Relaxed structures: Cr2MnSb3

Biaxial strain was applied to Cr2MnSb3 in the (0001) plane. Positive strain is tensile. The atoms and the rest of the lattice relaxed, so that the only stress is the imposed one.

Cr2MnSb3 (P-3m1), spin-polarized, relaxed in PBEsol (VASP):
{"group": "P-3m1", "cell": {"a": 3.965, "c": 16.825}, "sites": [["Cr", "1a", 0, 0, 0], ["Cr", "1b", 0, 0, 0.5], ["Cr", "2c", 0, 0, 0.33], ["Mn", "2c", 0, 0, 0.1656], ["Sb", "2d", "1/3", "2/3", 0.247], ["Sb", "2d", "1/3", "2/3", 0.5849], ["Sb", "2d", "1/3", "2/3", 0.9164]]}

Cr2MnSb3 (P-3m1), -1% biaxial strain in the (0001) plane, spin-polarized, relaxed in PBEsol (VASP):
{"group": "P-3m1", "cell": {"a": 3.925, "c": 16.953}, "sites": [["Cr", "1a", 0, 0, 0], ["Cr", "1b", 0, 0, 0.5], ["Cr", "2c", 0, 0, 0.3299], ["Mn", "2c", 0, 0, 0.1655], ["Sb", "2d", "1/3", "2/3", 0.2468], ["Sb", "2d", "1/3", "2/3", 0.585], ["Sb", "2d", "1/3", "2/3", 0.9163]]}

Cr2MnSb3 (P-3m1), -0.5% biaxial strain in the (0001) plane, spin-polarized, relaxed in PBEsol (VASP):
{"group": "P-3m1", "cell": {"a": 3.945, "c": 16.888}, "sites": [["Cr", "1a", 0, 0, 0], ["Cr", "1b", 0, 0, 0.5], ["Cr", "2c", 0, 0, 0.3299], ["Mn", "2c", 0, 0, 0.1655], ["Sb", "2d", "1/3", "2/3", 0.2469], ["Sb", "2d", "1/3", "2/3", 0.585], ["Sb", "2d", "1/3", "2/3", 0.9164]]}

Cr2MnSb3 (P-3m1), +0.5% biaxial strain in the (0001) plane, spin-polarized, relaxed in PBEsol (VASP):
{"group": "P-3m1", "cell": {"a": 3.984, "c": 16.767}, "sites": [["Cr", "1a", 0, 0, 0], ["Cr", "1b", 0, 0, 0.5], ["Cr", "2c", 0, 0, 0.33], ["Mn", "2c", 0, 0, 0.1656], ["Sb", "2d", "1/3", "2/3", 0.2472], ["Sb", "2d", "1/3", "2/3", 0.5849], ["Sb", "2d", "1/3", "2/3", 0.9165]]}

Cr2MnSb3 (P-3m1), +1% biaxial strain in the (0001) plane, spin-polarized, relaxed in PBEsol (VASP):
{"group": "P-3m1", "cell": {"a": 4.004, "c": 16.71}, "sites": [["Cr", "1a", 0, 0, 0], ["Cr", "1b", 0, 0, 0.5], ["Cr", "2c", 0, 0, 0.3301], ["Mn", "2c", 0, 0, 0.1657], ["Sb", "2d", "1/3", "2/3", 0.2474], ["Sb", "2d", "1/3", "2/3", 0.5848], ["Sb", "2d", "1/3", "2/3", 0.9166]]}

Cr2MnSb3 (P-3m1), +1% biaxial strain in the (0001) plane, other dimensions held, spin-polarized, relaxed in PBEsol (VASP):
{"group": "P-3m1", "cell": {"a": 4.004, "c": 16.825}, "sites": [["Cr", "1a", 0, 0, 0], ["Cr", "1b", 0, 0, 0.5], ["Cr", "2c", 0, 0, 0.33], ["Mn", "2c", 0, 0, 0.1656], ["Sb", "2d", "1/3", "2/3", 0.2473], ["Sb", "2d", "1/3", "2/3", 0.5849], ["Sb", "2d", "1/3", "2/3", 0.9167]]}
